Relaxed structures: Ag3TeSe4

The Ag and Te atoms of Ag3TeSe4 were arranged in different patterns on the sites that they share. All patterns used one cell of 16 atoms with 8 of these sites, and the atoms and the lattice relaxed.

Ag3TeSe4 (C2/m), C2/m order with 42% unlike pairs, relaxed in r2SCAN (VASP):
{"group": "C2/m", "cell": {"a": 11.106, "b": 7.967, "c": 4.063, "beta": 91.08}, "sites": [["Ag", "2a", 0, 0, 0], ["Ag", "4f", 0.25, 0.25, 0.5], ["Se", "4h", 0, 0.2459, 0.5], ["Se", "4i", 0.2455, 0, 0.9262], ["Te", "2b", 0, 0.5, 0]]}

Ag3TeSe4 (C2/m), C2/m order with 42% unlike pairs, relaxed in PBEsol (VASP):
{"group": "C2/m", "cell": {"a": 11.003, "b": 7.79, "c": 3.993, "beta": 90.74}, "sites": [["Ag", "2a", 0, 0, 0], ["Ag", "4f", 0.25, 0.25, 0.5], ["Se", "4h", 0, 0.2384, 0.5], ["Se", "4i", 0.2442, 0, 0.9467], ["Te", "2b", 0, 0.5, 0]]}

Ag3TeSe4 (Pm-3m), C2/m order with 50% unlike pairs, unstable to distortion according to a learned potential, relaxed in PBEsol (VASP):
{"group": "Pm-3m", "cell": {"a": 5.537}, "sites": [["Ag", "3d", 0, 0, 0.5], ["Se", "1a", 0, 0, 0], ["Se", "3c", 0, 0.5, 0.5], ["Te", "1b", 0.5, 0.5, 0.5]]}

Ag3TeSe4 (Imma), relaxed in PBEsol (VASP):
{"group": "Imma", "cell": {"a": 7.831, "b": 11.074, "c": 7.831}, "sites": [["Ag", "4b", 0, 0, 0.5], ["Ag", "4c", 0.25, 0.25, 0.25], ["Ag", "4d", 0.25, 0.25, 0.75], ["Se", "4e", 0, 0.25, 0.0009], ["Se", "4e", 0, 0.25, 0.5019], ["Se", "8g", 0.25, 0.0005, 0.25], ["Te", "4a", 0, 0, 0]]}

Ag3TeSe4 (C2/m), unstable to distortion according to a learned potential, relaxed in PBEsol (VASP):
{"group": "C2/m", "cell": {"a": 10.976, "b": 7.793, "c": 4.016, "beta": 90.95}, "sites": [["Ag", "2a", 0, 0, 0], ["Ag", "4f", 0.25, 0.25, 0.5], ["Se", "4h", 0, 0.239, 0.5], ["Se", "4i", 0.2437, 0, 0.9341], ["Te", "2b", 0, 0.5, 0]]}
